Crystal record: PbLa2ZrO6 (P21/c)

This crystal was modelled from BaLa2ZrO6 (P21/c; itself made from LaLuO3 by substitution) by replacing Ba by Pb.

Method
Structure relaxed by PBEsol in the program VASP. Also run on that structure: the hybrid HSE06@PBE (GPAW). Relaxed separately: the machine-learned potential SevenNet-0+D3(BJ).

Computing times, on virtual CPUs of a shared server
Method | k-points | One run
PBEsol (VASP) | 2×4×4 | not given
r2SCAN (VASP) | 2×4×4 | not given
HSE06@PBE (GPAW) | 1×2×2 | 3.6 min on 6 CPUs
SevenNet-0+D3(BJ) | n/a | 1 s on 1 CPU
One run is the wall time to compute the 20-atom cell from scratch, at fixed geometry with those k-points, plus any analysis of its bands, orbitals and charges, which differs between methods.

A machine-learned potential finds that this structure, once disturbed, distorts and gains at least 15 meV per atom. The HSE06@PBE k-mesh misses a band edge, which was reached by a step of 0.49 eV along the PBEsol bands. Spin-orbit coupling is left out of the properties listed below, though the crystal holds Pb.

Structure
{"space_group": "P21/c (No. 14)", "abc_angstrom": [9.568, 5.572, 5.968], "angles": [90, 90.63, 90], "sites": [["O", "4e", 0.1279, 0.7048, 0.2879], ["O", "4e", 0.5576, 0.2086, 0.2119], ["O", "4e", 0.2983, 0.1272, 0.4492], ["Zr", "2d", 0.5, 0, 0.5], ["Pb", "2c", 0, 0, 0.5], ["La", "4e", 0.2686, 0.964, 0.0562]]}

Stability
At 0 K, SevenNet-0+D3(BJ) finds it unstable, with imaginary vibration at the zone centre (down to 52i cm⁻¹).

Properties
Method | Band gap (eV) | Formation energy (eV/atom) | Volume per atom (Å³) | Bulk modulus (GPa)
PBEsol | 1.06 | −2.937 | 15.91 | n/a
HSE06@PBE | 1.95 | n/a | n/a | n/a
SevenNet-0+D3(BJ) | n/a | −2.940 | 16.41 | 83

In PBEsol the gap is direct; the valence edge is mainly O p and Pb s; the conduction edge is mainly Pb p and O p.